Crystal record: RuIr3Ni2 (P3m1)

This crystal was modelled from RuCo3Ni2 (P3m1; itself made from Co by substitution) by replacing Co by Ir.

Structure relaxed by PBEsol in the program VASP. Also run on that structure: r2SCAN+rVV10 (our DFT code). Relaxed separately: the machine-learned potential MACE-MPA-0.

Computing times, on virtual CPUs of a shared Intel Xeon (Granite Rapids) server
Method | k-points | One run
PBEsol (VASP) | 16×16×3 | not given
r2SCAN+rVV10 (our DFT code) | 16×16×3 | 3.4 min on 2 CPUs
MACE-MPA-0 | n/a | under 1 s on 1 CPU
One run is the wall time to compute the 6-atom cell from scratch, at fixed geometry with those k-points, plus any analysis of its bands, orbitals and charges, which differs between methods.

The density of states is a broadened average over interpolated bands, and can be 20% or more from the value at the Fermi level itself. The spins were started parallel, and another order may lie lower.

The crystal is trigonal (P3m1). Its primitive cell in POSCAR format:
RuIr3Ni2
1.0
2.6818 0 0
-1.3409 2.3225 0
0 0 12.4729
Ir Ni Ru
3 2 1
Direct
0.6667 0.3333 0.2399
0.6667 0.3333 0.5843
0.3333 0.6667 0.7628
0.3333 0.6667 0.0769
0.6667 0.3333 0.9249
0.3333 0.6667 0.4113

Property | PBEsol | MACE-MPA-0 | r2SCAN+rVV10
Formation energy (eV/atom) | 0.052 | 0.027 | n/a
Spin moment per atom (μB) | 0.08 | n/a | 0.23
Volume per atom (Å³) | 12.95 | 13.38 | n/a
Bulk modulus (GPa) | n/a | 300 | n/a
Density of states at E_F (states/eV per atom) | 1.32 | n/a | 0.97

It has no band gap in PBEsol, and the states at the Fermi level are mainly Ni d and Ir d.

At 0 K, MACE-MPA-0 finds no imaginary vibration at the zone centre. In PBEsol it is unstable against its elements.